Relaxed structures: Al7As3Sb4

In Al7As3Sb4, every Sb atom was replaced by P or Bi. Each began in the structure of Al7As3Sb4, and the atoms and the lattice relaxed within its symmetry.

Al7As3Sb4 (R3m), relaxed in PBEsol (VASP):
{"group": "R3m", "cell": {"a": 4.215, "c": 72.374}, "sites": [["Al", "3a", 0, 0, 0.0025], ["Al", "3a", 0, 0, 0.1411], ["Al", "3a", 0, 0, 0.2857], ["Al", "3a", 0, 0, 0.4302], ["Al", "3a", 0, 0, 0.5688], ["Al", "3a", 0, 0, 0.7194], ["Al", "3a", 0, 0, 0.8519], ["As", "3a", 0, 0, 0.107], ["As", "3a", 0, 0, 0.3961], ["As", "3a", 0, 0, 0.8179], ["Sb", "3a", 0, 0, 0.2489], ["Sb", "3a", 0, 0, 0.5321], ["Sb", "3a", 0, 0, 0.6826], ["Sb", "3a", 0, 0, 0.9657]]}

Al7As3P4 (R3m), relaxed in r2SCAN (VASP):
{"group": "R3m", "cell": {"a": 3.931, "c": 67.408}, "sites": [["Al", "3a", 0, 0, 0.1436], ["Al", "3a", 0, 0, 0.2857], ["Al", "3a", 0, 0, 0.4278], ["Al", "3a", 0, 0, 0.5725], ["Al", "3a", 0, 0, 0.712], ["Al", "3a", 0, 0, 0.8594], ["Al", "3a", 0, 0, 0.9989], ["As", "3a", 0, 0, 0.1072], ["As", "3a", 0, 0, 0.3915], ["As", "3a", 0, 0, 0.823], ["P", "3a", 0, 0, 0.2505], ["P", "3a", 0, 0, 0.5373], ["P", "3a", 0, 0, 0.6769], ["P", "3a", 0, 0, 0.9637]]}

Al7As3P4 (R3m), relaxed in PBEsol (VASP):
{"group": "R3m", "cell": {"a": 3.932, "c": 67.423}, "sites": [["Al", "3a", 0, 0, 0.0012], ["Al", "3a", 0, 0, 0.1404], ["Al", "3a", 0, 0, 0.2881], ["Al", "3a", 0, 0, 0.4274], ["Al", "3a", 0, 0, 0.5722], ["Al", "3a", 0, 0, 0.7143], ["Al", "3a", 0, 0, 0.8564], ["As", "3a", 0, 0, 0.1769], ["As", "3a", 0, 0, 0.6086], ["As", "3a", 0, 0, 0.8928], ["P", "3a", 0, 0, 0.0364], ["P", "3a", 0, 0, 0.3233], ["P", "3a", 0, 0, 0.4626], ["P", "3a", 0, 0, 0.7495]]}

Al7As3Bi4 (R3m), relaxed in PBEsol (VASP):
{"group": "R3m", "cell": {"a": 4.282, "c": 73.706}, "sites": [["Al", "3a", 0, 0, 0.0034], ["Al", "3a", 0, 0, 0.1404], ["Al", "3a", 0, 0, 0.2856], ["Al", "3a", 0, 0, 0.4308], ["Al", "3a", 0, 0, 0.5678], ["Al", "3a", 0, 0, 0.7212], ["Al", "3a", 0, 0, 0.8501], ["As", "3a", 0, 0, 0.1069], ["As", "3a", 0, 0, 0.3972], ["As", "3a", 0, 0, 0.8166], ["Bi", "3a", 0, 0, 0.2486], ["Bi", "3a", 0, 0, 0.5309], ["Bi", "3a", 0, 0, 0.684], ["Bi", "3a", 0, 0, 0.9663]]}

Al7As3Bi4 (R3m), held on the lattice of Al7As3Sb4, relaxed in r2SCAN (VASP):
{"group": "R3m", "cell": {"a": 4.22, "c": 72.472}, "sites": [["Al", "3a", 0, 0, 0.0033], ["Al", "3a", 0, 0, 0.1406], ["Al", "3a", 0, 0, 0.2856], ["Al", "3a", 0, 0, 0.4308], ["Al", "3a", 0, 0, 0.5679], ["Al", "3a", 0, 0, 0.721], ["Al", "3a", 0, 0, 0.8503], ["As", "3a", 0, 0, 0.107], ["As", "3a", 0, 0, 0.3971], ["As", "3a", 0, 0, 0.8167], ["Bi", "3a", 0, 0, 0.2486], ["Bi", "3a", 0, 0, 0.531], ["Bi", "3a", 0, 0, 0.6839], ["Bi", "3a", 0, 0, 0.9663]]}

Al7As3Bi4 (R3m), held on the lattice of Al7As3Sb4, relaxed in PBEsol (VASP):
{"group": "R3m", "cell": {"a": 4.215, "c": 72.374}, "sites": [["Al", "3a", 0, 0, 0.15], ["Al", "3a", 0, 0, 0.2786], ["Al", "3a", 0, 0, 0.4322], ["Al", "3a", 0, 0, 0.5692], ["Al", "3a", 0, 0, 0.7144], ["Al", "3a", 0, 0, 0.8595], ["Al", "3a", 0, 0, 0.9965], ["As", "3a", 0, 0, 0.1836], ["As", "3a", 0, 0, 0.6029], ["As", "3a", 0, 0, 0.8932], ["Bi", "3a", 0, 0, 0.0336], ["Bi", "3a", 0, 0, 0.3158], ["Bi", "3a", 0, 0, 0.4692], ["Bi", "3a", 0, 0, 0.7514]]}
